Crystal record: CaMgGa2Al (I-4m2)

The starting structure is a calculated one from the Open Quantum Materials Database.

How was it computed?
Our DFT code relaxed the cell in r2SCAN, with our DFT code's soft PAW datasets, plane waves to 500 eV, Gaussian smearing of 0.1 eV. A copy was also relaxed with PBEsol (our DFT code) and the machine-learned potential PET-OMat-S.

Computing times, on virtual CPUs of a shared AMD EPYC server
Method | k-points | One run
r2SCAN (our DFT code) | 10×10×10 | 71 s on 1 CPU
r2SCAN (VASP) | 10×10×10 | not given
PBEsol (our DFT code) | 10×10×10 | 46 s on 1 CPU
MS0 (VASP) | 10×10×10 | not given
r2SCAN+rVV10 (our DFT code) | 10×10×10 | 55 s on 1 CPU
HSE06 (our DFT code) | 10×10×10 | 86 s on 8 CPUs
PET-OMat-S | n/a | under 1 s on 1 CPU
One run is the wall time to compute the 5-atom cell from scratch, at fixed geometry with those k-points, plus any analysis of its bands, orbitals and charges, which differs between methods.

The density of states is a broadened average over interpolated bands, and can be 20% or more from the value at the Fermi level itself.

What does the calculation predict?
Property | Method and value
Formation energy (eV/atom) | r2SCAN gives −0.420, PBEsol gives −0.372, PET-OMat-S gives −0.352
Volume per atom (Å³) | r2SCAN gives 20.85, PBEsol gives 20.56, PET-OMat-S gives 21.34
Bulk modulus (GPa) | PBEsol gives 57, PET-OMat-S gives 50
Density of states at E_F (states/eV per atom) | r2SCAN gives 0.22, PBEsol gives 0.25
Shear modulus (GPa) | PBEsol gives 42, PET-OMat-S gives 33
Debye temperature from elasticity (K) | PBEsol gives 404, PET-OMat-S gives 361
Highest phonon at Γ (cm⁻¹) | PBEsol gives 289, PET-OMat-S gives 275

It has no band gap in r2SCAN. It has none in HSE06 either.

What is known of its stability?
At 0 K, PBEsol finds no imaginary vibration at the zone centre.

Where are the atoms?
data_CaMgGa2Al
_symmetry_space_group_name_H-M 'I-4m2'
_symmetry_Int_Tables_number 119
_cell_length_a 4.278
_cell_length_b 4.278
_cell_length_c 11.392
_cell_angle_alpha 90
_cell_angle_beta 90
_cell_angle_gamma 90
loop_
_atom_site_label
_atom_site_fract_x
_atom_site_fract_y
_atom_site_fract_z
Mg1 0 0.5 0.25
Al1 0.5 0 0.25
Ca1 0 0 0
Ga1 0 0 0.3917